Relaxed structures: Ga3Al2P3As2

In Ga3Al2P3As2, every As atom was replaced by N or Sb. Each began in the structure of Ga3Al2P3As2, and the atoms and the lattice relaxed within its symmetry.

Ga3Al2P3As2 (R3m), relaxed in r2SCAN:
{"group": "R3m", "cell": {"a": 3.922, "c": 48.022}, "sites": [["Al", "3a", 0, 0, 0.2001], ["Al", "3a", 0, 0, 0.8014], ["As", "3a", 0, 0, 0.4502], ["As", "3a", 0, 0, 0.6497], ["Ga", "3a", 0, 0, 0.0008], ["Ga", "3a", 0, 0, 0.3991], ["Ga", "3a", 0, 0, 0.5987], ["P", "3a", 0, 0, 0.0499], ["P", "3a", 0, 0, 0.2494], ["P", "3a", 0, 0, 0.8508]]}

Ga3Al2P3As2 (R3m), relaxed in PBEsol:
{"group": "R3m", "cell": {"a": 3.915, "c": 47.944}, "sites": [["Al", "3a", 0, 0, 0.2001], ["Al", "3a", 0, 0, 0.8014], ["As", "3a", 0, 0, 0.4501], ["As", "3a", 0, 0, 0.6496], ["Ga", "3a", 0, 0, 0.0008], ["Ga", "3a", 0, 0, 0.399], ["Ga", "3a", 0, 0, 0.5986], ["P", "3a", 0, 0, 0.0499], ["P", "3a", 0, 0, 0.2495], ["P", "3a", 0, 0, 0.8509]]}

Ga3Al2P3As2 (R3m), relaxed in r2SCAN+rVV10:
{"group": "R3m", "cell": {"a": 3.911, "c": 47.896}, "sites": [["Al", "3a", 0, 0, 0.1987], ["Al", "3a", 0, 0, 0.7999], ["As", "3a", 0, 0, 0.3503], ["As", "3a", 0, 0, 0.5499], ["Ga", "3a", 0, 0, 0.4013], ["Ga", "3a", 0, 0, 0.601], ["Ga", "3a", 0, 0, 0.9992], ["P", "3a", 0, 0, 0.1492], ["P", "3a", 0, 0, 0.7505], ["P", "3a", 0, 0, 0.9501]]}

Ga3Al2P3N2 (R3m), relaxed in PBEsol:
{"group": "R3m", "cell": {"a": 3.565, "c": 44.547}, "sites": [["Al", "3a", 0, 0, 0.2002], ["Al", "3a", 0, 0, 0.7924], ["Ga", "3a", 0, 0, 0.4043], ["Ga", "3a", 0, 0, 0.6078], ["Ga", "3a", 0, 0, 0.997], ["N", "3a", 0, 0, 0.4485], ["N", "3a", 0, 0, 0.6517], ["P", "3a", 0, 0, 0.0497], ["P", "3a", 0, 0, 0.253], ["P", "3a", 0, 0, 0.8453]]}

Ga3Al2P3N2 (R3m), relaxed in r2SCAN+rVV10:
{"group": "R3m", "cell": {"a": 3.565, "c": 44.449}, "sites": [["Al", "3a", 0, 0, 0.2002], ["Al", "3a", 0, 0, 0.7926], ["Ga", "3a", 0, 0, 0.4042], ["Ga", "3a", 0, 0, 0.6077], ["Ga", "3a", 0, 0, 0.9971], ["N", "3a", 0, 0, 0.4485], ["N", "3a", 0, 0, 0.6516], ["P", "3a", 0, 0, 0.0497], ["P", "3a", 0, 0, 0.253], ["P", "3a", 0, 0, 0.8454]]}

Ga3Al2P3Sb2 (R3m), relaxed in r2SCAN:
{"group": "R3m", "cell": {"a": 4.056, "c": 49.853}, "sites": [["Al", "3a", 0, 0, 0.2002], ["Al", "3a", 0, 0, 0.8051], ["Ga", "3a", 0, 0, 0.0025], ["Ga", "3a", 0, 0, 0.3974], ["Ga", "3a", 0, 0, 0.5956], ["P", "3a", 0, 0, 0.0497], ["P", "3a", 0, 0, 0.2478], ["P", "3a", 0, 0, 0.8527], ["Sb", "3a", 0, 0, 0.4504], ["Sb", "3a", 0, 0, 0.6486]]}

Ga3Al2P3Sb2 (R3m), relaxed in PBEsol:
{"group": "R3m", "cell": {"a": 4.045, "c": 49.719}, "sites": [["Al", "3a", 0, 0, 0.2002], ["Al", "3a", 0, 0, 0.8052], ["Ga", "3a", 0, 0, 0.0026], ["Ga", "3a", 0, 0, 0.3973], ["Ga", "3a", 0, 0, 0.5954], ["P", "3a", 0, 0, 0.0498], ["P", "3a", 0, 0, 0.2479], ["P", "3a", 0, 0, 0.8529], ["Sb", "3a", 0, 0, 0.4503], ["Sb", "3a", 0, 0, 0.6485]]}

Ga3Al2P3Sb2 (R3m), relaxed in r2SCAN+rVV10:
{"group": "R3m", "cell": {"a": 4.043, "c": 49.707}, "sites": [["Al", "3a", 0, 0, 0.2002], ["Al", "3a", 0, 0, 0.8051], ["Ga", "3a", 0, 0, 0.0025], ["Ga", "3a", 0, 0, 0.3974], ["Ga", "3a", 0, 0, 0.5956], ["P", "3a", 0, 0, 0.0497], ["P", "3a", 0, 0, 0.2478], ["P", "3a", 0, 0, 0.8527], ["Sb", "3a", 0, 0, 0.4503], ["Sb", "3a", 0, 0, 0.6486]]}

Ga3Al2P3Sb2 (R3m), held on the lattice of Ga3Al2P3As2, relaxed in r2SCAN:
{"group": "R3m", "cell": {"a": 3.922, "c": 48.016}, "sites": [["Al", "3a", 0, 0, 0.2001], ["Al", "3a", 0, 0, 0.8054], ["Ga", "3a", 0, 0, 0.0026], ["Ga", "3a", 0, 0, 0.3971], ["Ga", "3a", 0, 0, 0.5952], ["P", "3a", 0, 0, 0.05], ["P", "3a", 0, 0, 0.248], ["P", "3a", 0, 0, 0.8532], ["Sb", "3a", 0, 0, 0.4501], ["Sb", "3a", 0, 0, 0.6482]]}

Ga3Al2P3Sb2 (R3m), held on the lattice of Ga3Al2P3As2, relaxed in PBEsol:
{"group": "R3m", "cell": {"a": 3.915, "c": 47.934}, "sites": [["Al", "3a", 0, 0, 0.2], ["Al", "3a", 0, 0, 0.8056], ["Ga", "3a", 0, 0, 0.0027], ["Ga", "3a", 0, 0, 0.397], ["Ga", "3a", 0, 0, 0.5949], ["P", "3a", 0, 0, 0.0501], ["P", "3a", 0, 0, 0.248], ["P", "3a", 0, 0, 0.8535], ["Sb", "3a", 0, 0, 0.45], ["Sb", "3a", 0, 0, 0.648]]}

Ga3Al2P3Sb2 (R3m), held on the lattice of Ga3Al2P3As2, relaxed in r2SCAN+rVV10:
{"group": "R3m", "cell": {"a": 3.912, "c": 47.89}, "sites": [["Al", "3a", 0, 0, 0.2001], ["Al", "3a", 0, 0, 0.8054], ["Ga", "3a", 0, 0, 0.0027], ["Ga", "3a", 0, 0, 0.3971], ["Ga", "3a", 0, 0, 0.5952], ["P", "3a", 0, 0, 0.05], ["P", "3a", 0, 0, 0.2481], ["P", "3a", 0, 0, 0.8533], ["Sb", "3a", 0, 0, 0.45], ["Sb", "3a", 0, 0, 0.6482]]}
